Relaxed structures: Cu

The outermost plane of Cu on both faces of a (111) film of Cu was replaced by Fe, Co or Pd. The film has 4 atoms in its cell. They relaxed, at the in-plane lattice that an earlier step gave it.

A (111) film of Cu, about 8 Å thick, relaxed in PBEsol (GPAW):
4
Lattice="2.5216 0 0 -1.2608 2.1838 0 0 0 19.1769" pbc="T T F"
Cu 0 1.456 6.517
Cu 1.261 0.728 8.563
Cu 0 0 10.614
Cu 0 1.456 12.66

A (111) film of Cu, about 8 Å thick, with Fe for the outermost Cu, spin-polarized, relaxed in PBEsol (GPAW):
4
Lattice="2.5216 0 0 -1.2608 2.1838 0 0 0 19.1067" pbc="T T F"
Fe 0 1.456 6.419
Cu 1.261 0.728 8.509
Cu 0 0 10.597
Fe 0 1.456 12.687

A (111) film of Cu, about 8 Å thick, with Co for the outermost Cu, spin-polarized, relaxed in PBEsol (GPAW):
4
Lattice="2.5216 0 0 -1.2608 2.1838 0 0 0 19.1067" pbc="T T F"
Co 0 1.456 6.476
Cu 1.261 0.728 8.511
Cu 0 0 10.595
Co 0 1.456 12.631

A (111) film of Cu, about 8 Å thick, with Pd for the outermost Cu, relaxed in PBEsol (GPAW):
4
Lattice="2.5216 0 0 -1.2608 2.1838 0 0 0 19.1067" pbc="T T F"
Pd 0 1.456 6.338
Cu 1.261 0.728 8.525
Cu 0 0 10.582
Pd 0 1.456 12.769
